Orthorhombic MgTiZnGa from first principles

The starting structure is a calculated one from the Alexandria database (agm005213845).

Method
Our DFT code relaxed the cell in r2SCAN, with our DFT code's soft PAW datasets, plane waves to 500 eV, Gaussian smearing of 0.1 eV. A copy was also relaxed with the hybrid HSE06 (our DFT code).

Computing times, on virtual CPUs of a shared AMD EPYC server
Method | k-points | One run
r2SCAN (our DFT code) | 11×10×10 | 49 s on 1 CPU
r2SCAN+D3(BJ)-ATM (our DFT code) | 11×10×10 | 28 s on 1 CPU
mBEEF (VASP) | 11×10×10 | not given
HSE06 (our DFT code) | 9×8×8 | 38 s on 4 CPUs
HSEsol (our DFT code) | 9×8×8 | 30 s on 4 CPUs
PBEsol+DMFT (w2dynamics) | 10×10×10 | not given
One run is the wall time to compute the 4-atom cell from scratch, at fixed geometry with those k-points, plus any analysis of its bands, orbitals and charges, which differs between methods. DMFT's k-points and times are for primitive cells, which can have fewer atoms, and one run covers its bands and all the iterations of its loop.

The plasma energy is the unscreened one, from the bands' slopes on the Fermi surface, which was sampled on a fine grid of its own, and not on the k-mesh. It is not the plasmon's energy, which is shifted by transitions between bands. Among metals that have been measured, Drude fits to optical data mostly come within 10% of such values for simple and noble metals. They are up to about 40% lower for transition metals and their compounds, and lower still for strongly correlated ones. The mean over directions is a root mean square. The resistivity is only the part that phonons cause in a perfect, ordered crystal, by the Boltzmann equation with harmonic phonons and no thermal expansion. In tests, half of 74 compounds measured 1.1 to 2 times r2SCAN's value, or 1.2 to 2.1 times PBEsol's, in part from their defects. A quarter measured more, carbides often several times as much, and a few about a third less than was computed. The mean over directions is the inverse of the mean conductivity, and is near a polycrystal's value. HSE06 tends to make a metal's bands too wide and its moments too large, so a GGA is often nearer to measurement.

Properties
Method | Formation energy (eV/atom) | Volume per atom (Å³) | Resistivity from phonons at 300 K (mean over directions), in μΩ cm | Drude plasma energy (mean over directions), in eV
r2SCAN | −0.289 | 15.99 | 14.4 | 4.26
HSE06 | −0.258 | 16.17 | n/a | n/a

It has no band gap in r2SCAN, and the states at the Fermi level are mainly Ti d. It has none in HSE06 or HSEsol either. Local-orbital optB88-vdW in the program CP2K has no result, as it failed a test of convergence. Dynamical mean-field theory (PBEsol+DMFT in w2dynamics; U = 3.7 eV and J = 0.57 eV on Ti d) describes the paramagnet at 600 K. Such results depend on U and J. The paramagnet is a Fermi liquid. It has a mass enhancement of 1.3 and no large unscreened d moment.

Stability
At 0 K, r2SCAN finds no imaginary vibration in a supercell of 144 atoms.

Structure
data_MgTiZnGa
_symmetry_space_group_name_H-M 'Pmmm'
_symmetry_Int_Tables_number 47
_cell_length_a 3.823
_cell_length_b 4.011
_cell_length_c 4.173
_cell_angle_alpha 90
_cell_angle_beta 90
_cell_angle_gamma 90
loop_
_atom_site_label
_atom_site_fract_x
_atom_site_fract_y
_atom_site_fract_z
Mg1 0 0 0
Ti1 0 0.5 0.5
Zn1 0.5 0.5 0
Ga1 0.5 0 0.5